Relaxed structures: HfTi3C2N2

In HfTi3C2N2, every Hf atom was replaced by Nb or Ta. Each began in the structure of HfTi3C2N2, and the atoms and the lattice relaxed within its symmetry.

HfTi3C2N2 (I4/mmm), relaxed in PBEsol (our DFT code):
{"group": "I4/mmm", "cell": {"a": 4.357, "c": 8.612}, "sites": [["C", "4c", 0, 0.5, 0], ["Hf", "2a", 0, 0, 0], ["N", "4e", 0, 0, 0.2541], ["Ti", "2b", 0, 0, 0.5], ["Ti", "4d", 0, 0.5, 0.25]]}

HfTi3C2N2 (I4/mmm), relaxed in rev-vdW-DF2 (VASP):
{"group": "I4/mmm", "cell": {"a": 4.385, "c": 8.656}, "sites": [["C", "4c", 0, 0.5, 0], ["Hf", "2a", 0, 0, 0], ["N", "4e", 0, 0, 0.2537], ["Ti", "2b", 0, 0, 0.5], ["Ti", "4d", 0, 0.5, 0.25]]}

HfTi3C2N2 (I4/mmm), relaxed in mBEEF (VASP):
{"group": "I4/mmm", "cell": {"a": 4.374, "c": 8.633}, "sites": [["C", "4c", 0, 0.5, 0], ["Hf", "2a", 0, 0, 0], ["N", "4e", 0, 0, 0.2534], ["Ti", "2b", 0, 0, 0.5], ["Ti", "4d", 0, 0.5, 0.25]]}

HfTi3C2N2 (I4/mmm), relaxed in r2SCAN+D3(BJ) (our DFT code):
{"group": "I4/mmm", "cell": {"a": 4.371, "c": 8.635}, "sites": [["C", "4c", 0, 0.5, 0], ["Hf", "2a", 0, 0, 0], ["N", "4e", 0, 0, 0.2539], ["Ti", "2b", 0, 0, 0.5], ["Ti", "4d", 0, 0.5, 0.25]]}

HfTi3C2N2 (I4/mmm), relaxed in HSE06 (our DFT code):
{"group": "I4/mmm", "cell": {"a": 4.374, "c": 8.614}, "sites": [["C", "4c", 0, 0.5, 0], ["Hf", "2a", 0, 0, 0], ["N", "4e", 0, 0, 0.2548], ["Ti", "2b", 0, 0, 0.5], ["Ti", "4d", 0, 0.5, 0.25]]}

HfTi3C2N2 (I4/mmm), relaxed in HISS (our DFT code):
{"group": "I4/mmm", "cell": {"a": 4.362, "c": 8.581}, "sites": [["C", "4c", 0, 0.5, 0], ["Hf", "2a", 0, 0, 0], ["N", "4e", 0, 0, 0.255], ["Ti", "2b", 0, 0, 0.5], ["Ti", "4d", 0, 0.5, 0.25]]}

HfTi3C2N2 (I4/mmm), relaxed in vdW-DF (SIESTA):
{"group": "I4/mmm", "cell": {"a": 4.455, "c": 8.789}, "sites": [["C", "4c", 0, 0.5, 0], ["Hf", "2a", 0, 0, 0], ["N", "4e", 0, 0, 0.2535], ["Ti", "2b", 0, 0, 0.5], ["Ti", "4d", 0, 0.5, 0.25]]}

NbTi3C2N2 (I4/mmm), relaxed in PBEsol (our DFT code):
{"group": "I4/mmm", "cell": {"a": 4.301, "c": 8.566}, "sites": [["C", "4c", 0, 0.5, 0], ["N", "4e", 0, 0, 0.2545], ["Nb", "2a", 0, 0, 0], ["Ti", "2b", 0, 0, 0.5], ["Ti", "4d", 0, 0.5, 0.25]]}

NbTi3C2N2 (I4/mmm), relaxed in r2SCAN+D3(BJ) (our DFT code):
{"group": "I4/mmm", "cell": {"a": 4.313, "c": 8.593}, "sites": [["C", "4c", 0, 0.5, 0], ["N", "4e", 0, 0, 0.2549], ["Nb", "2a", 0, 0, 0], ["Ti", "2b", 0, 0, 0.5], ["Ti", "4d", 0, 0.5, 0.25]]}

NbTi3C2N2 (I4/mmm), relaxed in HSE06 (our DFT code):
{"group": "I4/mmm", "cell": {"a": 4.303, "c": 8.583}, "sites": [["C", "4c", 0, 0.5, 0], ["N", "4e", 0, 0, 0.2559], ["Nb", "2a", 0, 0, 0], ["Ti", "2b", 0, 0, 0.5], ["Ti", "4d", 0, 0.5, 0.25]]}

NbTi3C2N2 (I4/mmm), relaxed in HISS (our DFT code):
{"group": "I4/mmm", "cell": {"a": 4.289, "c": 8.554}, "sites": [["C", "4c", 0, 0.5, 0], ["N", "4e", 0, 0, 0.2564], ["Nb", "2a", 0, 0, 0], ["Ti", "2b", 0, 0, 0.5], ["Ti", "4d", 0, 0.5, 0.25]]}

TaTi3C2N2 (I4/mmm), relaxed in PBEsol (our DFT code):
{"group": "I4/mmm", "cell": {"a": 4.301, "c": 8.561}, "sites": [["C", "4c", 0, 0.5, 0], ["N", "4e", 0, 0, 0.2525], ["Ta", "2a", 0, 0, 0], ["Ti", "2b", 0, 0, 0.5], ["Ti", "4d", 0, 0.5, 0.25]]}

TaTi3C2N2 (I4/mmm), relaxed in rev-vdW-DF2 (VASP):
{"group": "I4/mmm", "cell": {"a": 4.326, "c": 8.613}, "sites": [["C", "4c", 0, 0.5, 0], ["N", "4e", 0, 0, 0.2525], ["Ta", "2a", 0, 0, 0], ["Ti", "2b", 0, 0, 0.5], ["Ti", "4d", 0, 0.5, 0.25]]}

TaTi3C2N2 (I4/mmm), relaxed in mBEEF (VASP):
{"group": "I4/mmm", "cell": {"a": 4.311, "c": 8.592}, "sites": [["C", "4c", 0, 0.5, 0], ["N", "4e", 0, 0, 0.2525], ["Ta", "2a", 0, 0, 0], ["Ti", "2b", 0, 0, 0.5], ["Ti", "4d", 0, 0.5, 0.25]]}

TaTi3C2N2 (I4/mmm), relaxed in r2SCAN+D3(BJ) (our DFT code):
{"group": "I4/mmm", "cell": {"a": 4.311, "c": 8.583}, "sites": [["C", "4c", 0, 0.5, 0], ["N", "4e", 0, 0, 0.2523], ["Ta", "2a", 0, 0, 0], ["Ti", "2b", 0, 0, 0.5], ["Ti", "4d", 0, 0.5, 0.25]]}

TaTi3C2N2 (I4/mmm), relaxed in HSE06 (our DFT code):
{"group": "I4/mmm", "cell": {"a": 4.305, "c": 8.575}, "sites": [["C", "4c", 0, 0.5, 0], ["N", "4e", 0, 0, 0.2533], ["Ta", "2a", 0, 0, 0], ["Ti", "2b", 0, 0, 0.5], ["Ti", "4d", 0, 0.5, 0.25]]}

TaTi3C2N2 (I4/mmm), relaxed in HISS (our DFT code):
{"group": "I4/mmm", "cell": {"a": 4.291, "c": 8.546}, "sites": [["C", "4c", 0, 0.5, 0], ["N", "4e", 0, 0, 0.2535], ["Ta", "2a", 0, 0, 0], ["Ti", "2b", 0, 0, 0.5], ["Ti", "4d", 0, 0.5, 0.25]]}

TaTi3C2N2 (I4/mmm), relaxed in vdW-DF (SIESTA):
{"group": "I4/mmm", "cell": {"a": 4.387, "c": 8.744}, "sites": [["C", "4c", 0, 0.5, 0], ["N", "4e", 0, 0, 0.2518], ["Ta", "2a", 0, 0, 0], ["Ti", "2b", 0, 0, 0.5], ["Ti", "4d", 0, 0.5, 0.25]]}

NbTi3C2N2 (I4/mmm), held on the lattice of HfTi3C2N2, relaxed in r2SCAN (our DFT code):
{"group": "I4/mmm", "cell": {"a": 4.39, "c": 8.666}, "sites": [["C", "4c", 0, 0.5, 0], ["N", "4e", 0, 0, 0.2547], ["Nb", "2a", 0, 0, 0], ["Ti", "2b", 0, 0, 0.5], ["Ti", "4d", 0, 0.5, 0.25]]}

NbTi3C2N2 (I4/mmm), held on the lattice of HfTi3C2N2, relaxed in PBEsol (our DFT code):
{"group": "I4/mmm", "cell": {"a": 4.357, "c": 8.612}, "sites": [["C", "4c", 0, 0.5, 0], ["N", "4e", 0, 0, 0.2544], ["Nb", "2a", 0, 0, 0], ["Ti", "2b", 0, 0, 0.5], ["Ti", "4d", 0, 0.5, 0.25]]}

NbTi3C2N2 (I4/mmm), held on the lattice of HfTi3C2N2, relaxed in r2SCAN+D3(BJ) (our DFT code):
{"group": "I4/mmm", "cell": {"a": 4.371, "c": 8.635}, "sites": [["C", "4c", 0, 0.5, 0], ["N", "4e", 0, 0, 0.2548], ["Nb", "2a", 0, 0, 0], ["Ti", "2b", 0, 0, 0.5], ["Ti", "4d", 0, 0.5, 0.25]]}

NbTi3C2N2 (I4/mmm), held on the lattice of HfTi3C2N2, relaxed in HSE06 (our DFT code):
{"group": "I4/mmm", "cell": {"a": 4.374, "c": 8.615}, "sites": [["C", "4c", 0, 0.5, 0], ["N", "4e", 0, 0, 0.2559], ["Nb", "2a", 0, 0, 0], ["Ti", "2b", 0, 0, 0.5], ["Ti", "4d", 0, 0.5, 0.25]]}

NbTi3C2N2 (I4/mmm), held on the lattice of HfTi3C2N2, relaxed in HISS (our DFT code):
{"group": "I4/mmm", "cell": {"a": 4.362, "c": 8.581}, "sites": [["C", "4c", 0, 0.5, 0], ["N", "4e", 0, 0, 0.2564], ["Nb", "2a", 0, 0, 0], ["Ti", "2b", 0, 0, 0.5], ["Ti", "4d", 0, 0.5, 0.25]]}
